Relaxed structures: Pt4SSe5Te2

In Pt4SSe5Te2, one Te atom in 6 (site 1 of 2) was replaced by As or I. All runs used one cell of 36 atoms, in which the atoms and the lattice relaxed.

Pt4SSe5Te2 (P3m1), relaxed in r2SCAN+D3(BJ):
{"group": "P3m1", "cell": {"a": 3.799, "c": 20.405}, "sites": [["Pt", "1a", 0, 0, 0.2539], ["Pt", "1a", 0, 0, 0.5018], ["Pt", "1a", 0, 0, 0.7462], ["Pt", "1a", 0, 0, 0.9918], ["S", "1b", "1/3", "2/3", 0.4466], ["Se", "1b", "1/3", "2/3", 0.1898], ["Se", "1b", "1/3", "2/3", 0.6846], ["Se", "1b", "1/3", "2/3", 0.9278], ["Se", "1c", "2/3", "1/3", 0.5629], ["Se", "1c", "2/3", "1/3", 0.808], ["Te", "1c", "2/3", "1/3", 0.062], ["Te", "1c", "2/3", "1/3", 0.3245]]}

Pt4SSe5Te2 (P3m1), relaxed in rVV10:
{"group": "P3m1", "cell": {"a": 3.886, "c": 20.553}, "sites": [["Pt", "1a", 0, 0, 0.254], ["Pt", "1a", 0, 0, 0.5022], ["Pt", "1a", 0, 0, 0.7461], ["Pt", "1a", 0, 0, 0.9915], ["S", "1c", "2/3", "1/3", 0.4461], ["Se", "1b", "1/3", "2/3", 0.5642], ["Se", "1b", "1/3", "2/3", 0.8088], ["Se", "1c", "2/3", "1/3", 0.189], ["Se", "1c", "2/3", "1/3", 0.6834], ["Se", "1c", "2/3", "1/3", 0.9265], ["Te", "1b", "1/3", "2/3", 0.0627], ["Te", "1b", "1/3", "2/3", 0.3256]]}

As substituting for Te (site 1 of 2) in Pt4SSe5Te2 (P3m1), 1 in 6, relaxed in r2SCAN+D3(BJ):
{"group": "P31m", "cell": {"a": 6.562, "c": 20.237}, "sites": [["As", "1a", 0, 0, 0.682], ["Pt", "3c", 0, 0.3258, 0.744], ["Pt", "3c", 0, 0.3334, 0.0049], ["Pt", "3c", 0, 0.3334, 0.2538], ["Pt", "3c", 0, 0.3336, 0.5019], ["S", "3c", 0, 0.6693, 0.5581], ["Se", "1a", 0, 0, 0.1913], ["Se", "1a", 0, 0, 0.4405], ["Se", "2b", "1/3", "2/3", 0.1913], ["Se", "2b", "1/3", "2/3", 0.4402], ["Se", "3c", 0, 0.6669, 0.3163], ["Se", "3c", 0, 0.6675, 0.0698], ["Se", "3c", 0, 0.6707, 0.8089], ["Te", "1a", 0, 0, 0.9335], ["Te", "2b", "1/3", "2/3", 0.6741], ["Te", "2b", "1/3", "2/3", 0.934]]}

As substituting for Te (site 1 of 2) in Pt4SSe5Te2 (P3m1), 1 in 6, relaxed in rVV10:
{"group": "P31m", "cell": {"a": 6.711, "c": 20.469}, "sites": [["As", "1a", 0, 0, 0.6812], ["Pt", "3c", 0, 0.3253, 0.7442], ["Pt", "3c", 0, 0.3334, 0.0065], ["Pt", "3c", 0, 0.3334, 0.254], ["Pt", "3c", 0, 0.3336, 0.5001], ["S", "3c", 0, 0.6693, 0.5568], ["Se", "1a", 0, 0, 0.1908], ["Se", "1a", 0, 0, 0.4381], ["Se", "2b", "1/3", "2/3", 0.1908], ["Se", "2b", "1/3", "2/3", 0.4378], ["Se", "3c", 0, 0.6669, 0.3171], ["Se", "3c", 0, 0.6676, 0.072], ["Se", "3c", 0, 0.6711, 0.8098], ["Te", "1a", 0, 0, 0.9341], ["Te", "2b", "1/3", "2/3", 0.6736], ["Te", "2b", "1/3", "2/3", 0.9348]]}

I substituting for Te (site 1 of 2) in Pt4SSe5Te2 (P3m1), 1 in 6, relaxed in r2SCAN+D3(BJ):
{"group": "P31m", "cell": {"a": 6.569, "c": 20.751}, "sites": [["I", "1a", 0, 0, 0.6731], ["Pt", "3c", 0, 0.3335, 0.4931], ["Pt", "3c", 0, 0.3335, 0.2516], ["Pt", "3c", 0, 0.3337, 0.0106], ["Pt", "3c", 0, 0.3352, 0.7526], ["S", "3c", 0, 0.6648, 0.5476], ["Se", "1a", 0, 0, 0.1905], ["Se", "1a", 0, 0, 0.4331], ["Se", "2b", "1/3", "2/3", 0.1909], ["Se", "2b", "1/3", "2/3", 0.4331], ["Se", "3c", 0, 0.6646, 0.8148], ["Se", "3c", 0, 0.6665, 0.0736], ["Se", "3c", 0, 0.6665, 0.3124], ["Te", "1a", 0, 0, 0.9396], ["Te", "2b", "1/3", "2/3", 0.6818], ["Te", "2b", "1/3", "2/3", 0.9417]]}

I substituting for Te (site 1 of 2) in Pt4SSe5Te2 (P3m1), 1 in 6, relaxed in rVV10:
{"group": "P31m", "cell": {"a": 6.727, "c": 20.753}, "sites": [["I", "1a", 0, 0, 0.6702], ["Pt", "3c", 0, 0.3336, 0.4948], ["Pt", "3c", 0, 0.3336, 0.2529], ["Pt", "3c", 0, 0.334, 0.0101], ["Pt", "3c", 0, 0.3364, 0.7499], ["S", "3c", 0, 0.6639, 0.5503], ["Se", "1a", 0, 0, 0.1907], ["Se", "1a", 0, 0, 0.4336], ["Se", "2b", "1/3", "2/3", 0.1909], ["Se", "2b", "1/3", "2/3", 0.4335], ["Se", "3c", 0, 0.6652, 0.8135], ["Se", "3c", 0, 0.6665, 0.315], ["Se", "3c", 0, 0.6668, 0.0745], ["Te", "1a", 0, 0, 0.9381], ["Te", "2b", "1/3", "2/3", 0.6779], ["Te", "2b", "1/3", "2/3", 0.9398]]}

I substituting for Te (site 1 of 2) in Pt4SSe5Te2 (P3m1), 1 in 6, relaxed in r2SCAN+rVV10:
{"group": "P31m", "cell": {"a": 6.571, "c": 20.857}, "sites": [["I", "1a", 0, 0, 0.6735], ["Pt", "3c", 0, 0.3334, 0.4927], ["Pt", "3c", 0, 0.3335, 0.2514], ["Pt", "3c", 0, 0.3337, 0.0109], ["Pt", "3c", 0, 0.3351, 0.7528], ["S", "3c", 0, 0.6649, 0.5471], ["Se", "1a", 0, 0, 0.1906], ["Se", "1a", 0, 0, 0.433], ["Se", "2b", "1/3", "2/3", 0.1909], ["Se", "2b", "1/3", "2/3", 0.433], ["Se", "3c", 0, 0.6645, 0.8146], ["Se", "3c", 0, 0.6665, 0.0737], ["Se", "3c", 0, 0.6665, 0.3121], ["Te", "1a", 0, 0, 0.9402], ["Te", "2b", "1/3", "2/3", 0.6822], ["Te", "2b", "1/3", "2/3", 0.9422]]}
